W2Te3Se (Cm)

This crystal was modelled from WSe2 (P63/mmc) by replacing 75% of the Se by Te in an ordered pattern.

The DFT code relaxed the cell in r2SCAN+rVV10, with the DFT code's soft PAW datasets, plane waves to 500 eV, Gaussian smearing of 0.02 eV. That geometry also served for the hybrid HSE06. A copy was also relaxed with rVV10.

Computing times, on virtual CPUs of a shared AMD EPYC server
Method | k-points | One run
r2SCAN+rVV10 | 7×7×7 | 5.1 min on 4 CPUs
rVV10 | 7×7×7 | 4.6 min on 4 CPUs
HSE06 | 4×4×4 | 2.2 min on 4 CPUs
One run is the wall time to compute the 12-atom cell from scratch, at fixed geometry with those k-points, plus any analysis of its bands, orbitals and charges, which differs between methods.

Spin-orbit coupling is left out of the properties listed below, though the crystal holds Te and W.

Monoclinic, Cm (No. 8), with a = 28.714 Å, b = 3.477 Å, c = 6.018 Å, β = 101.8°
Te 2a (0.3090, 0, 0.977), 2a (0.6875, 0, 0.021), 2a (0.1901, 0, 0.519), 2a (0.5595, 0, 0.894), 2a (0.4374, 0, 0.103), 2a (0.9396, 0, 0.606)
Se 2a (0.8164, 0, 0.486), 2a (0.0665, 0, 0.400)
W 2a (0.1237, 0, 0.782), 2a (0.6236, 0, 0.297), 2a (0.8732, 0, 0.214), 2a (0.3735, 0, 0.701)

Band gap (eV): r2SCAN+rVV10 gives 0.95, HSE06 gives 1.26, rVV10 gives 0.77
Formation energy (eV/atom): r2SCAN+rVV10 gives −0.200, rVV10 gives −0.080
Volume per atom (Å³): r2SCAN+rVV10 gives 24.50, rVV10 gives 25.38
Bulk modulus (GPa): rVV10 gives 42
Harmonic-mean electron mass (m_e): r2SCAN+rVV10 gives 0.492

In r2SCAN+rVV10 the gap is indirect; the valence edge is mainly W d; the conduction edge is mainly W d.

At 0 K, r2SCAN+rVV10 finds no imaginary vibration at the zone centre. Its r2SCAN+rVV10 energy of mixing from WSe2 and WTe2 in the P63/mmc structure is +16 meV/atom.